Relaxed structures: SiO2

Films of SiO2 with (010) faces were cut to different thicknesses. Each has the bulk's composition, and bare surfaces. The in-plane lattice was held at the bulk's, and all atoms relaxed.

SiO2 (Pna21), relaxed in PBEsol (Quantum ESPRESSO):
{"group": "Pna2_1", "cell": {"a": 5.09, "b": 7.036, "c": 5.038}, "sites": [["O", "4a", 0.0146, 0.5534, 0.3043], ["O", "4a", 0.1644, 0.203, 0.446], ["Si", "4a", 0.0408, 0.625, 0.9997]]}

The (010) surface of SiO2 (Pna21), 7.1 Å film, relaxed in PBEsol (Quantum ESPRESSO):
12
Lattice="5.0372 0 0 0 5.0916 0 0 0 19.4278" pbc="T T F"
O 0.328 0.62 6.778
Si 4.993 1.922 7.471
O 3.523 2.571 7.609
O 0.961 2.837 8.35
Si 2.512 2.915 8.835
O 2.794 4.409 9.386
O 2.794 1.864 10.042
Si 2.512 0.37 10.593
O 0.961 0.291 11.077
O 3.523 0.025 11.819
Si 4.993 4.467 11.957
O 0.328 3.166 12.65

The (010) surface of SiO2 (Pna21), 10.6 Å film, relaxed in PBEsol (Quantum ESPRESSO):
18
Lattice="5.0372 0 0 0 5.0916 0 0 0 22.9619" pbc="T T F"
O 0.35 0.497 6.745
Si 5.012 1.783 7.462
O 3.535 2.408 7.636
O 0.975 2.702 8.339
Si 2.518 2.768 8.849
O 2.813 4.256 9.409
O 2.753 1.715 10.067
Si 2.497 0.207 10.606
O 0.954 0.056 11.085
O 3.472 5.036 11.877
Si 5.016 4.884 12.356
O 0.234 3.377 12.895
O 0.295 0.836 13.553
Si 0 2.323 14.113
O 3.494 2.39 14.623
O 1.017 2.684 15.326
Si 2.493 3.309 15.5
O 2.869 4.595 16.217

The (010) surface of SiO2 (Pna21), 14.1 Å film, relaxed in PBEsol (Quantum ESPRESSO):
24
Lattice="5.0372 0 0 0 5.0916 0 0 0 26.4961" pbc="T T F"
O 0.342 0.558 6.753
Si 5.011 1.849 7.468
O 3.538 2.484 7.637
O 0.978 2.761 8.349
Si 2.522 2.837 8.853
O 2.805 4.327 9.413
O 2.771 1.785 10.07
Si 2.508 0.28 10.614
O 0.969 0.147 11.108
O 3.488 0.007 11.876
Si 5.026 4.961 12.37
O 0.265 3.462 12.919
O 0.265 0.916 13.577
Si 5.026 2.415 14.126
O 3.488 2.553 14.62
O 0.969 2.693 15.388
Si 2.508 2.826 15.882
O 2.771 4.33 16.426
O 2.805 1.781 17.083
Si 2.522 0.291 17.643
O 0.978 0.215 18.147
O 3.538 5.03 18.859
Si 5.011 4.395 19.028
O 0.342 3.104 19.743
